Relaxed structures from a DFT study of interstitial H in CdS (F-43m)

They can include metastable forms and reference structures, such as a clean host or a free molecule. Learned potentials proposed many of the starting structures, and made any amorphous part.

A periodic cell (Cd27HS27, charge +1), relaxed in r2SCAN:
55
Lattice="-8.8163 0 8.8163 0 8.8163 8.8163 -8.8163 8.8163 0" pbc="T T T"
Cd -5.889 2.949 2.942
Cd -5.79 8.729 3.103
Cd -0.302 3.252 3.232
S -4.392 4.397 4.4
S -7.374 7.323 4.435
S -10.286 10.244 4.411
Cd -5.89 0.026 5.869
Cd -11.759 5.89 5.878
Cd -5.862 5.872 5.87
Cd -8.804 8.818 5.919
Cd -2.932 8.793 5.868
Cd -11.765 11.749 5.887
Cd -5.868 11.744 5.92
S -7.378 4.429 7.328
S -4.403 7.332 7.345
S -13.227 10.292 7.349
S -10.277 13.214 7.333
S -10.306 7.355 7.352
S -7.347 10.284 7.365
Cd -5.793 3.109 8.725
Cd -0.172 8.726 8.723
Cd -8.808 5.929 8.804
Cd -2.935 5.87 8.806
Cd -11.748 8.841 8.825
Cd -5.873 8.809 8.811
Cd -2.986 11.74 8.8
Cd -8.822 11.764 8.826
Cd -5.888 14.686 8.827
H -15.176 9.288 9.295
S -15.958 10.065 10.076
S -10.297 4.407 10.23
S -13.227 7.348 10.281
S -7.352 7.354 10.292
S -10.287 10.288 10.293
S -4.424 10.283 10.287
S -13.211 13.242 10.318
S -7.351 13.222 10.29
S -10.313 16.14 10.316
Cd -11.772 5.893 11.733
Cd -5.868 5.93 11.748
Cd -2.982 8.818 11.744
Cd -8.826 8.829 11.759
Cd -11.739 11.762 11.759
Cd -8.82 14.68 11.758
S -10.278 7.317 13.215
S -7.354 10.286 13.223
S -16.115 13.222 13.232
S -10.297 13.23 13.233
S -13.23 16.172 13.246
S -13.203 10.302 13.251
Cd -8.822 11.765 14.671
Cd -17.615 14.71 14.708
S -10.312 10.305 16.138
S -13.229 13.237 16.167
S -16.159 16.162 16.168

A periodic cell (Cd27HS27, charge -1), relaxed in r2SCAN:
55
Lattice="-8.8163 0 8.8163 0 8.8163 8.8163 -8.8163 8.8163 0" pbc="T T T"
Cd -2.896 2.932 0.045
Cd -5.836 5.851 0.055
Cd -8.802 8.809 0.069
Cd -5.825 2.986 2.949
Cd -8.793 5.845 2.966
Cd -2.926 5.873 2.966
Cd -11.688 8.81 2.958
Cd -5.849 8.792 2.969
Cd -8.783 11.727 2.977
S -7.322 7.313 4.441
S -4.356 4.388 4.456
S -10.253 10.267 4.452
Cd -8.809 2.988 5.931
Cd -11.699 5.855 5.922
Cd -5.845 5.854 5.915
Cd -8.791 8.792 5.917
Cd -2.942 8.821 5.933
Cd -5.845 11.728 5.914
Cd -11.78 11.681 5.967
S -13.31 10.129 7.267
S -7.303 4.388 7.402
S -10.266 7.337 7.392
S -4.369 7.308 7.388
S -7.325 10.27 7.378
S -10.252 13.175 7.354
Cd -8.792 5.869 8.83
Cd -5.823 8.822 8.814
Cd -11.746 8.885 8.828
Cd -14.604 11.687 8.797
Cd -11.733 14.61 8.847
Cd -8.851 11.698 8.874
S -7.278 7.317 10.208
S -10.246 4.394 10.327
S -13.186 7.338 10.307
S -16.124 10.269 10.32
S -4.367 10.271 10.32
S -13.228 13.183 10.331
S -7.339 13.191 10.294
S -10.268 16.114 10.308
S -10.187 10.152 10.391
Cd -11.706 11.7 11.724
Cd -5.927 5.941 11.849
Cd -8.598 8.636 11.971
H -7.328 7.438 13.242
S -13.198 10.268 13.249
S -7.327 10.453 13.248
S -10.282 13.193 13.236
S -13.079 16.103 13.213
S -10.358 7.316 13.297
S -16.132 13.15 13.263
Cd -6.134 8.539 14.442
Cd -8.739 5.926 14.665
S -10.253 10.272 16.205
S -13.187 13.197 16.201
S -16.182 16.099 16.311

A periodic cell (Cd27HS27, atomic moments summing to 0.6 μB), relaxed in r2SCAN:
55
Lattice="-8.8163 0 8.8163 0 8.8163 8.8163 -8.8163 8.8163 0" pbc="T T T"
Cd -2.907 2.934 0.036
Cd -5.849 5.852 0.039
Cd -8.802 8.797 0.048
Cd -5.828 2.957 2.941
Cd -8.791 5.855 2.97
Cd -2.914 5.86 2.97
Cd -11.71 8.797 2.958
Cd -5.85 8.793 2.975
Cd -8.784 11.734 2.975
S -4.374 4.381 4.448
S -7.32 7.314 4.442
S -10.254 10.252 4.44
Cd -8.818 2.96 5.932
Cd -11.718 5.855 5.912
Cd -5.847 5.86 5.913
Cd -8.785 8.794 5.911
Cd -2.922 8.804 5.922
Cd -11.764 11.686 5.914
Cd -5.849 11.736 5.913
Cd -8.806 14.648 5.916
S -13.259 10.17 7.317
S -7.31 4.382 7.386
S -10.255 7.319 7.377
S -4.373 7.311 7.387
S -7.316 10.256 7.379
S -10.277 13.148 7.379
Cd -8.788 5.86 8.844
Cd -11.742 8.798 8.832
Cd -5.837 8.805 8.837
Cd -14.661 11.688 8.812
Cd -11.734 14.639 8.846
Cd -8.807 11.698 8.864
S -10.249 4.388 10.324
S -13.199 7.318 10.318
S -7.295 7.306 10.287
S -10.235 10.19 10.341
S -16.136 10.253 10.32
S -4.372 10.263 10.316
S -13.201 13.15 10.303
S -7.337 13.193 10.304
S -10.267 16.116 10.309
Cd -8.729 8.737 11.842
Cd -11.713 11.699 11.768
Cd -14.664 14.653 11.775
S -7.334 10.359 13.243
S -10.273 13.194 13.24
S -13.159 16.108 13.224
S -10.285 7.307 13.28
H -7.285 7.681 13.28
S -13.198 10.257 13.26
S -16.134 13.188 13.26
Cd -5.95 8.706 14.624
S -10.259 10.264 16.202
S -13.194 13.202 16.196
S -16.169 16.107 16.231

A periodic cell (Cd27HS27, charge +1), relaxed in r2SCAN:
55
Lattice="-8.8163 0 8.8163 0 8.8163 8.8163 -8.8163 8.8163 0" pbc="T T T"
Cd -8.799 5.856 2.945
S -10.067 10.07 4.138
S -4.429 4.442 4.383
S -7.357 7.37 4.386
H -10.894 10.915 4.803
Cd -8.812 2.964 5.884
Cd -11.749 5.882 5.873
Cd -5.918 5.941 5.867
Cd -8.747 8.766 5.983
Cd -3.363 3.39 6.336
S -7.334 4.423 7.348
S -4.399 7.341 7.345
S -10.306 7.357 7.357
S -13.245 10.253 7.381
S -7.337 10.311 7.358
S -10.226 13.254 7.386
Cd -5.905 2.954 8.843
Cd -14.669 5.877 8.815
Cd -8.816 5.904 8.81
Cd -2.928 5.92 8.845
Cd -5.883 8.816 8.806
Cd -11.733 8.828 8.869
Cd -8.797 11.745 8.871
S -10.295 4.422 10.269
S -13.213 7.337 10.293
S -7.344 7.35 10.286
S -16.131 10.242 10.259
S -10.281 10.296 10.314
S -4.411 10.297 10.261
S -13.216 13.228 10.276
S -7.317 13.224 10.293
S -10.227 16.144 10.264
Cd -8.688 3.044 11.604
Cd -3.035 8.701 11.611
Cd -5.876 5.886 11.747
Cd -11.714 5.923 11.759
Cd -14.654 8.826 11.763
Cd -8.802 8.827 11.76
Cd -5.887 11.733 11.754
Cd -11.755 11.783 11.769
S -10.275 7.365 13.238
S -13.214 10.293 13.229
S -7.348 10.294 13.234
S -16.153 13.222 13.223
S -10.277 13.232 13.23
S -13.221 16.158 13.223
Cd -8.792 5.913 14.664
Cd -11.753 8.842 14.703
Cd -5.893 8.819 14.664
Cd -14.676 11.769 14.688
S -10.269 10.289 16.161
S -13.213 13.226 16.154
S -16.13 16.145 16.152
Cd -8.796 8.813 17.582
Cd -11.745 11.765 17.606

A periodic cell (Cd27HS27, charge +1), relaxed in r2SCAN:
55
Lattice="-8.8163 0 8.8163 0 8.8163 8.8163 -8.8163 8.8163 0" pbc="T T T"
Cd -2.831 2.843 0.101
Cd -6.315 6.321 0.423
Cd -2.946 0.018 2.946
Cd -0.012 2.952 2.944
Cd -5.858 2.953 2.97
Cd -8.856 5.892 2.97
Cd -2.943 5.862 2.973
S -4.427 4.424 4.43
S -7.36 7.361 4.402
S -10.3 10.299 4.415
Cd -11.643 5.986 5.754
Cd -5.985 11.662 5.76
Cd -5.851 0.058 5.857
Cd -8.784 2.948 5.866
Cd -2.951 2.961 5.883
Cd -5.9 5.909 5.891
Cd -0.046 5.867 5.858
Cd -8.83 8.842 5.882
Cd -2.942 8.792 5.865
S -7.358 4.415 7.347
S -4.415 7.359 7.348
S -10.295 7.356 7.357
S -13.238 10.309 7.353
S -7.359 10.298 7.362
S -10.312 13.244 7.35
Cd -8.864 0.06 8.811
Cd -5.896 2.966 8.822
Cd -8.81 5.896 8.812
Cd -2.954 5.91 8.822
Cd -5.882 8.828 8.81
Cd -11.766 8.865 8.784
Cd -8.864 11.774 8.792
S -10.283 4.428 10.292
S -13.189 7.374 10.31
S -7.344 7.352 10.275
S -16.173 10.283 10.287
S -10.288 10.279 10.271
S -4.424 10.289 10.294
S -13.231 13.235 10.277
S -7.375 13.197 10.307
S -10.282 16.177 10.287
Cd -5.88 5.894 11.731
Cd -8.819 8.825 11.732
Cd -11.761 11.769 11.707
Cd -14.698 8.866 11.786
S -10.284 7.349 13.202
S -13.189 10.282 13.209
S -7.35 10.279 13.203
S -16.172 13.246 13.211
S -10.275 13.186 13.203
S -13.245 16.167 13.219
S -13.015 13.012 15.944
S -10.284 10.281 16.114
S -16.19 16.214 16.119
H -13.77 13.818 16.738

A periodic cell (Cd27HS27, charge -1), relaxed in r2SCAN:
55
Lattice="-8.8163 0 8.8163 0 8.8163 8.8163 -8.8163 8.8163 0" pbc="T T T"
Cd -2.946 2.95 0.048
Cd -5.926 5.922 0.075
Cd -2.934 0.081 2.939
Cd -8.812 5.915 2.948
Cd -2.948 5.897 2.949
Cd -0.046 2.951 2.95
Cd -5.897 8.841 2.961
S -4.416 4.405 4.42
S -7.357 7.367 4.43
S -10.276 10.287 4.451
Cd -5.924 0.099 5.922
Cd -8.827 2.978 5.886
Cd -5.885 5.892 5.885
Cd -0.075 5.923 5.925
Cd -2.96 8.844 5.896
Cd -11.757 11.766 5.902
Cd -8.85 8.797 5.964
S -10.371 7.237 7.273
S -7.308 10.295 7.315
S -7.365 4.432 7.362
S -4.429 7.368 7.358
S -13.22 10.302 7.394
S -10.296 13.22 7.391
Cd -8.83 0.034 8.832
Cd -5.892 2.976 8.82
Cd -2.947 5.918 8.812
Cd -8.823 5.964 8.832
Cd -11.713 8.773 8.78
Cd -8.801 11.702 8.804
Cd -5.965 8.792 8.857
S -13.186 13.213 10.224
S -10.29 4.434 10.294
S -13.232 7.378 10.312
S -10.282 10.249 10.288
S -16.176 10.312 10.303
S -4.445 10.284 10.28
S -7.385 13.218 10.303
S -10.297 16.192 10.301
S -7.258 7.227 10.388
Cd -8.776 8.769 11.712
Cd -11.773 11.787 11.768
Cd -5.895 11.761 11.759
Cd -14.487 14.508 12.021
S -10.308 7.379 13.234
S -13.219 10.261 13.221
S -7.393 10.303 13.221
S -10.232 13.218 13.189
S -16.324 13.229 13.283
H -13.309 13.373 13.303
S -13.241 16.375 13.254
Cd -12.009 14.52 14.505
Cd -14.587 11.924 14.593
S -10.299 10.311 16.178
S -16.185 16.19 16.189
S -13.275 13.233 16.328

A periodic cell (Cd27HS27, charge -1), relaxed in r2SCAN:
55
Lattice="-8.8163 0 8.8163 0 8.8163 8.8163 -8.8163 8.8163 0" pbc="T T T"
Cd -2.929 2.933 0.036
Cd -5.896 5.901 0.04
Cd -2.921 0.051 2.927
Cd -0.027 2.936 2.936
Cd -8.773 5.902 2.921
Cd -5.886 8.802 2.932
S -4.408 4.401 4.41
S -7.348 7.357 4.424
S -10.27 10.276 4.43
Cd -5.891 0.053 5.895
Cd -8.778 2.936 5.89
Cd -5.88 5.883 5.881
Cd -0.033 5.897 5.893
Cd -2.928 8.8 5.888
Cd -11.753 11.754 5.884
Cd -8.841 8.793 5.95
S -10.369 7.246 7.268
S -7.319 10.298 7.314
S -7.351 4.422 7.36
S -4.421 7.356 7.354
S -13.205 10.275 7.366
S -10.273 13.206 7.357
Cd -8.816 0.009 8.816
Cd -5.884 2.936 8.791
Cd -2.92 5.9 8.779
Cd -8.823 5.956 8.812
Cd -11.681 8.798 8.798
Cd -5.95 8.8 8.835
Cd -8.821 11.689 8.822
S -13.202 13.217 10.171
S -10.274 4.418 10.282
S -13.211 7.356 10.285
S -16.163 10.286 10.287
S -10.332 10.308 10.329
S -4.425 10.271 10.275
S -7.355 13.205 10.277
S -10.28 16.167 10.285
S -7.28 7.255 10.36
Cd -8.805 8.806 11.683
Cd -11.753 5.882 11.753
Cd -5.883 11.752 11.751
Cd -11.885 11.902 11.894
Cd -14.516 14.533 11.932
S -10.279 7.354 13.214
S -13.227 10.197 13.231
S -7.361 10.274 13.208
S -10.15 13.213 13.203
H -13.206 13.281 13.229
S -13.224 16.31 13.226
S -16.267 13.21 13.252
Cd -11.956 14.495 14.494
Cd -14.577 11.876 14.589
S -10.281 10.287 16.165
S -16.165 16.167 16.168
S -13.251 13.208 16.292

A periodic cell (Cd64HS64, charge +1), relaxed in r2SCAN:
129
Lattice="-11.755 0 11.755 0 11.755 11.755 -11.755 11.755 0" pbc="T T T"
Cd -8.816 5.872 2.941
Cd -5.867 8.807 2.943
Cd -8.713 11.65 3.108
Cd -0.311 3.254 3.244
S -4.394 4.399 4.399
S -7.342 7.341 4.406
S -10.306 10.254 4.437
S -13.236 13.181 4.419
Cd -8.816 2.944 5.87
Cd -5.87 5.875 5.872
Cd -8.803 8.791 5.897
Cd -2.934 8.806 5.872
Cd -11.74 11.74 5.922
Cd -5.853 11.738 5.897
Cd -14.721 14.687 5.904
Cd -8.798 14.676 5.923
S -7.343 4.407 7.341
S -10.297 7.345 7.347
S -4.404 7.34 7.343
S -7.345 10.279 7.348
S -13.217 16.155 7.333
S -13.234 10.283 7.353
S -16.168 13.211 7.351
S -10.284 13.221 7.361
Cd -5.865 2.949 8.803
Cd -8.805 5.897 8.791
Cd -2.934 5.875 8.809
Cd -17.636 8.822 8.818
Cd -11.757 8.822 8.817
Cd -5.874 8.809 8.813
Cd -0.006 8.806 8.805
Cd -8.809 11.746 8.826
Cd -2.96 11.738 8.789
Cd -14.694 11.756 8.828
Cd -11.759 14.698 8.827
Cd -5.882 14.693 8.818
Cd -8.814 17.632 8.829
S -10.309 4.434 10.256
S -7.346 7.342 10.285
S -13.236 7.354 10.28
S -16.172 10.29 10.289
S -10.288 10.282 10.286
S -4.408 10.279 10.284
S -19.096 13.231 10.278
S -13.224 13.223 10.288
S -7.347 13.223 10.285
S -16.158 16.162 10.282
S -10.285 16.161 10.288
S -13.223 19.096 10.282
Cd -8.713 3.11 11.65
Cd -0.174 11.648 11.648
Cd -11.742 5.926 11.734
Cd -5.855 5.896 11.744
Cd -8.81 8.825 11.748
Cd -2.96 8.791 11.743
Cd -5.889 11.746 11.747
Cd -2.987 14.675 11.732
Cd -14.695 8.832 11.752
Cd -17.621 11.766 11.76
Cd -11.753 11.758 11.757
Cd -14.687 14.699 11.754
Cd -8.819 14.691 11.757
Cd -11.759 17.627 11.754
Cd -5.892 17.632 11.751
Cd -8.823 20.56 11.76
H -21.056 12.234 12.235
S -21.836 13.012 13.018
S -13.241 4.419 13.174
S -16.17 7.351 13.206
S -10.286 7.357 13.223
S -19.095 10.279 13.226
S -13.225 10.285 13.225
S -7.348 10.282 13.226
S -16.156 13.224 13.225
S -10.287 13.223 13.225
S -4.423 13.221 13.222
S -19.075 16.188 13.248
S -13.224 16.162 13.226
S -7.349 16.161 13.223
S -16.164 19.099 13.236
S -10.286 19.094 13.225
S -13.254 22.009 13.246
Cd -14.725 5.906 14.681
Cd -8.8 5.926 14.68
Cd -11.761 8.827 14.697
Cd -5.881 8.822 14.695
Cd -2.985 11.741 14.679
Cd -14.688 11.755 14.697
Cd -8.82 11.758 14.691
Cd -17.602 14.694 14.695
Cd -11.755 14.694 14.693
Cd -5.89 14.698 14.696
Cd -14.69 17.629 14.696
Cd -11.755 20.541 14.693
S -13.218 7.326 16.154
S -16.158 10.277 16.162
S -10.287 10.285 16.162
S -19.071 13.24 16.192
S -13.225 13.224 16.163
S -7.35 13.223 16.162
S -21.995 16.173 16.178
S -16.162 16.166 16.168
S -10.288 16.162 16.163
S -19.099 19.109 16.174
S -13.23 19.099 16.168
S -16.17 22.038 16.173
Cd -8.815 8.833 17.632
Cd -11.76 11.755 17.625
Cd -5.891 11.756 17.632
Cd -14.691 14.696 17.628
Cd -17.628 17.637 17.635
Cd -11.758 17.63 17.627
Cd -14.697 20.569 17.634
Cd -23.5 17.662 17.662
S -13.223 10.277 19.096
S -16.163 13.231 19.101
S -10.287 13.224 19.093
S -19.099 16.17 19.108
S -13.231 16.167 19.099
S -22.024 19.106 19.108
S -16.168 19.106 19.105
S -19.106 22.046 19.11
Cd -11.757 14.695 20.537
Cd -8.823 11.766 20.558
Cd -14.698 17.637 20.565
S -13.253 13.241 22.007
S -16.171 16.17 22.035
S -19.105 19.109 22.043
S -22.044 22.034 22.034

A periodic cell (Cd64HS64, charge -1), relaxed in r2SCAN:
129
Lattice="-11.755 0 11.755 0 11.755 11.755 -11.755 11.755 0" pbc="T T T"
Cd -0.02 0.03 0.038
Cd -8.802 8.812 0.033
Cd -2.939 0.009 2.937
Cd -5.873 2.954 2.938
Cd -8.818 5.89 2.929
S -4.401 4.419 4.406
S -7.343 7.353 4.403
S -10.287 10.29 4.407
S -13.224 13.236 4.408
Cd -8.786 3.02 5.847
Cd -5.837 0.031 5.857
Cd -2.937 2.954 5.885
Cd -5.867 5.892 5.879
Cd -0.003 5.875 5.874
Cd -8.815 8.822 5.875
Cd -2.971 8.819 5.863
Cd -11.756 11.764 5.876
S -10.287 7.35 7.345
S -13.225 10.291 7.346
S -7.346 10.292 7.347
S -10.285 13.232 7.347
S -7.316 4.435 7.358
S -4.411 7.344 7.357
S -16.153 13.249 7.355
S -13.23 16.171 7.354
Cd -11.785 3.021 8.844
Cd -14.703 5.89 8.813
Cd -8.814 5.881 8.818
Cd -17.596 8.812 8.831
Cd -11.756 8.822 8.817
Cd -5.872 8.825 8.819
Cd -14.7 11.764 8.817
Cd -8.814 11.765 8.818
Cd -2.976 11.789 8.837
Cd -11.757 14.708 8.819
Cd -14.694 17.643 8.842
Cd -8.809 17.629 8.823
Cd -17.705 14.631 8.853
S -19.231 13.095 10.158
S -13.195 19.131 10.248
S -10.274 4.435 10.315
S -13.229 7.353 10.289
S -7.342 7.354 10.289
S -16.157 10.302 10.3
S -10.285 10.292 10.286
S -4.416 10.287 10.304
S -13.225 13.233 10.286
S -7.345 13.236 10.286
S -16.189 16.138 10.273
S -10.292 16.171 10.293
Cd -17.695 11.803 11.692
Cd -20.535 14.632 11.684
Cd -11.784 17.648 11.747
Cd -14.679 20.554 11.738
Cd -14.692 2.953 11.758
Cd -17.631 5.891 11.755
Cd -11.752 5.892 11.764
Cd -14.698 8.833 11.756
Cd -8.812 8.825 11.76
Cd -11.756 11.766 11.759
Cd -5.874 11.766 11.756
Cd -14.709 14.699 11.759
Cd -8.821 14.711 11.754
Cd -17.634 17.623 11.755
S -13.226 4.419 13.23
S -10.274 7.344 13.22
S -16.16 7.352 13.226
S -19.089 10.301 13.229
S -13.24 10.304 13.216
S -7.327 10.287 13.215
S -22.033 13.248 13.234
S -16.176 13.208 13.212
S -10.293 13.25 13.213
S -4.406 13.237 13.225
S -19.116 16.139 13.2
S -13.223 16.144 13.236
S -7.342 16.172 13.221
S -16.169 19.1 13.223
S -10.298 19.093 13.229
S -13.244 22.038 13.233
Cd -11.747 2.954 14.694
Cd -14.686 5.896 14.7
Cd -17.631 8.832 14.688
Cd -11.769 8.818 14.658
Cd -20.571 11.764 14.687
Cd -14.663 11.801 14.724
Cd -8.793 11.79 14.654
Cd -11.794 14.646 14.745
Cd -17.629 14.699 14.679
Cd -20.545 17.646 14.697
Cd -14.7 17.627 14.689
Cd -17.654 20.554 14.714
Cd -11.759 20.577 14.687
S -10.262 10.283 16.027
S -16.171 10.303 16.148
S -10.3 16.188 16.129
S -16.153 22.039 16.143
S -13.222 7.359 16.164
S -19.102 13.232 16.162
S -7.339 13.243 16.158
S -16.154 16.146 16.166
S -22.034 16.171 16.158
S -19.148 19.138 16.201
S -13.23 19.105 16.157
S -13.132 13.117 16.257
Cd -17.628 11.766 17.631
Cd -14.645 14.648 17.593
Cd -20.569 14.708 17.63
Cd -11.759 17.634 17.627
Cd -17.645 17.652 17.603
Cd -14.699 20.578 17.628
Cd -8.912 8.936 17.718
Cd -11.545 11.58 17.84
S -13.354 10.28 19.127
H -10.287 10.403 19.09
S -16.174 13.249 19.094
S -10.296 13.444 19.091
S -19.095 16.171 19.096
S -13.258 16.188 19.086
S -22.041 19.04 19.107
S -16.158 19.093 19.088
S -18.962 22.023 19.069
Cd -9.089 11.52 20.299
Cd -11.682 8.922 20.488
Cd -17.633 14.711 20.565
S -13.228 13.244 22.046
S -16.165 16.172 22.045
S -19.097 19.108 22.044
S -22.076 22.02 22.176

A periodic cell (Cd64HS64, atomic moments summing to 0.6 μB), relaxed in r2SCAN:
129
Lattice="-11.755 0 11.755 0 11.755 11.755 -11.755 11.755 0" pbc="T T T"
Cd -0.013 0.009 0.015
Cd -2.944 2.947 0.004
Cd -8.812 8.81 0.011
Cd -2.939 0.003 2.938
Cd -5.873 2.947 2.933
Cd 0.001 2.941 2.939
Cd -5.88 8.813 2.939
Cd -8.818 11.753 2.941
S -4.405 4.408 4.408
S -7.349 7.338 4.408
S -10.288 10.279 4.408
S -13.224 13.222 4.408
Cd -8.791 2.98 5.846
Cd -5.861 0.01 5.864
Cd -2.938 2.941 5.878
Cd -5.873 5.881 5.878
Cd -8.817 8.815 5.877
Cd -2.95 8.81 5.872
Cd -11.756 11.755 5.876
Cd -5.878 11.752 5.878
Cd -8.816 14.693 5.878
Cd -11.756 17.627 5.877
S -10.287 7.34 7.345
S -13.224 10.279 7.345
S -7.348 10.279 7.348
S -16.158 13.22 7.345
S -10.286 13.219 7.347
S -13.225 16.158 7.349
S -7.339 4.413 7.351
S -4.407 7.34 7.353
Cd -11.786 2.98 8.841
Cd -8.816 5.882 8.816
Cd -17.62 8.81 8.821
Cd -11.755 8.815 8.815
Cd -5.877 8.817 8.817
Cd -0.011 8.806 8.819
Cd -14.691 11.753 8.815
Cd -8.816 11.754 8.816
Cd -2.951 11.764 8.824
Cd -17.661 14.66 8.817
Cd -11.755 14.693 8.816
Cd -5.879 14.695 8.814
Cd -14.71 17.612 8.821
Cd -8.816 17.631 8.817
S -19.15 13.168 10.238
S -10.281 4.413 10.293
S -13.224 7.338 10.283
S -7.344 7.343 10.287
S -16.158 10.28 10.286
S -10.284 10.28 10.285
S -4.409 10.281 10.291
S -13.222 13.218 10.286
S -7.347 13.222 10.285
S -16.184 16.129 10.281
S -10.287 16.16 10.286
S -13.235 19.078 10.288
Cd -17.656 11.754 11.732
Cd -20.57 14.661 11.727
Cd -17.634 5.881 11.753
Cd -11.754 5.881 11.759
Cd -14.693 8.813 11.753
Cd -8.815 8.817 11.755
Cd -11.754 11.752 11.755
Cd -5.878 11.758 11.754
Cd -14.701 14.682 11.755
Cd -8.818 14.695 11.753
Cd -17.637 17.619 11.751
Cd -11.762 17.619 11.762
Cd -14.698 20.563 11.755
S -13.224 4.408 13.227
S -16.163 7.342 13.224
S -10.28 7.34 13.225
S -19.102 10.28 13.229
S -13.227 10.28 13.22
S -7.34 10.281 13.222
S -22.042 13.22 13.229
S -16.173 13.202 13.215
S -10.285 13.222 13.22
S -4.408 13.223 13.224
S -19.106 16.13 13.204
S -13.228 16.139 13.232
S -7.347 16.162 13.222
S -16.167 19.085 13.221
S -10.293 19.094 13.224
S -13.233 22.034 13.225
Cd -14.692 5.881 14.695
Cd -11.76 8.81 14.682
Cd -14.691 11.753 14.696
Cd -8.807 11.764 14.68
Cd -17.633 14.683 14.687
Cd -11.765 14.669 14.706
Cd -20.566 17.614 14.679
Cd -14.696 17.622 14.692
Cd -8.819 17.635 14.687
Cd -17.634 20.563 14.691
Cd -11.759 20.571 14.692
S -10.274 10.273 16.131
S -10.295 16.166 16.148
S -13.221 7.345 16.166
S -16.168 10.28 16.16
S -19.103 13.218 16.165
S -13.203 13.184 16.185
S -7.342 13.226 16.157
S -16.157 16.139 16.16
S -22.039 16.158 16.163
S -19.101 19.079 16.154
S -13.229 19.096 16.158
S -16.161 22.034 16.154
Cd -8.815 8.808 17.624
Cd -14.681 14.67 17.622
Cd -17.626 17.62 17.625
Cd -11.758 17.634 17.629
Cd -14.695 20.57 17.629
Cd -11.714 11.717 17.672
S -13.255 10.272 19.113
H -10.257 10.617 19.12
S -16.167 13.222 19.102
S -10.299 13.32 19.088
S -19.102 16.159 19.101
S -13.239 16.167 19.092
S -22.042 19.091 19.101
S -16.163 19.094 19.094
S -19.064 22.022 19.081
Cd -8.89 11.7 20.497
Cd -14.701 17.636 20.569
S -13.23 13.227 22.045
S -16.166 16.162 22.04
S -19.103 19.101 22.04
S -22.062 22.021 22.077

A periodic cell (Cd64HS64, charge +1), relaxed in r2SCAN:
129
Lattice="-11.755 0 11.755 0 11.755 11.755 -11.755 11.755 0" pbc="T T T"
S -13.01 13.005 4.147
S -4.441 4.44 4.382
S -7.377 7.375 4.387
S -10.29 10.288 4.392
H -13.829 13.831 4.824
Cd -8.83 2.95 5.884
Cd -11.759 5.88 5.881
Cd -5.939 5.94 5.867
Cd -8.829 8.83 5.884
Cd -2.949 8.832 5.886
Cd -5.879 11.76 5.881
Cd -11.672 11.671 5.986
Cd -3.387 3.393 6.35
S -7.343 4.413 7.346
S -4.412 7.34 7.348
S -10.292 7.353 7.348
S -7.353 10.288 7.348
S -13.248 10.284 7.358
S -16.205 13.189 7.388
S -10.282 13.242 7.359
S -13.184 16.205 7.393
Cd -11.756 2.944 8.812
Cd -8.822 5.888 8.815
Cd -11.757 8.815 8.825
Cd -5.886 8.82 8.815
Cd -8.812 11.754 8.826
Cd -2.944 11.756 8.812
Cd -5.94 2.939 8.871
Cd -2.934 5.941 8.874
Cd -14.676 11.752 8.865
Cd -11.745 14.674 8.867
S -10.287 4.413 10.281
S -13.233 7.349 10.283
S -7.351 7.348 10.284
S -16.167 10.279 10.294
S -10.289 10.287 10.285
S -4.414 10.283 10.28
S -19.122 13.197 10.302
S -13.229 13.229 10.317
S -7.35 13.229 10.283
S -16.167 16.166 10.276
S -10.277 16.165 10.295
S -13.195 19.121 10.305
Cd -8.807 2.957 11.74
Cd -11.752 5.896 11.738
Cd -2.955 8.808 11.742
Cd -5.896 11.748 11.737
Cd -17.629 5.876 11.752
Cd -5.884 5.884 11.753
Cd -20.568 8.814 11.752
Cd -14.693 8.818 11.762
Cd -8.82 8.818 11.752
Cd -17.627 11.751 11.77
Cd -11.748 11.75 11.77
Cd -14.709 14.711 11.774
Cd -8.814 14.692 11.763
Cd -11.748 17.627 11.77
S -13.238 4.419 13.206
S -16.162 7.343 13.227
S -10.288 7.346 13.222
S -19.103 10.28 13.224
S -13.228 10.286 13.229
S -7.35 10.284 13.221
S -22.01 13.194 13.186
S -16.167 13.227 13.231
S -10.287 13.227 13.229
S -4.422 13.233 13.204
S -19.102 16.166 13.222
S -13.228 16.166 13.232
S -7.342 16.161 13.227
S -16.167 19.1 13.222
S -10.281 19.102 13.224
S -13.195 22.009 13.188
Cd -11.626 3.041 14.545
Cd -3.044 11.625 14.546
Cd -14.665 5.912 14.688
Cd -8.807 5.892 14.684
Cd -17.623 8.828 14.688
Cd -11.747 8.829 14.686
Cd -5.894 8.806 14.683
Cd -8.827 11.748 14.686
Cd -20.554 11.755 14.695
Cd -14.694 11.761 14.698
Cd -17.636 14.701 14.696
Cd -11.76 14.694 14.698
Cd -5.907 14.667 14.687
Cd -14.7 17.637 14.697
Cd -8.826 17.624 14.688
Cd -11.754 20.554 14.696
S -13.224 7.369 16.166
S -16.166 10.29 16.166
S -10.285 10.285 16.166
S -19.103 13.225 16.164
S -13.226 13.225 16.165
S -7.369 13.225 16.164
S -22.035 16.166 16.162
S -16.165 16.163 16.163
S -10.291 16.166 16.166
S -19.102 19.099 16.163
S -13.228 19.102 16.165
S -16.171 22.032 16.161
Cd -11.742 5.912 17.601
Cd -8.816 8.818 17.628
Cd -5.91 11.746 17.601
Cd -11.758 11.759 17.628
Cd -20.56 14.696 17.628
Cd -14.696 14.696 17.632
Cd -17.631 17.631 17.631
Cd -14.697 20.561 17.628
S -13.225 10.288 19.102
S -16.164 13.224 19.101
S -10.289 13.225 19.101
S -19.102 16.161 19.099
S -13.226 16.163 19.101
S -22.034 19.097 19.098
S -16.164 19.1 19.098
S -19.097 22.035 19.097
Cd -11.746 8.826 20.555
Cd -8.825 11.748 20.555
Cd -17.632 14.695 20.566
Cd -20.565 17.632 20.572
Cd -14.696 17.632 20.565
Cd -17.631 20.567 20.571
S -13.225 13.223 22.032
S -16.164 16.162 22.035
S -19.098 19.097 22.041
S -22.032 22.031 22.032
Cd -11.752 11.752 23.476
Cd -14.693 14.692 23.486
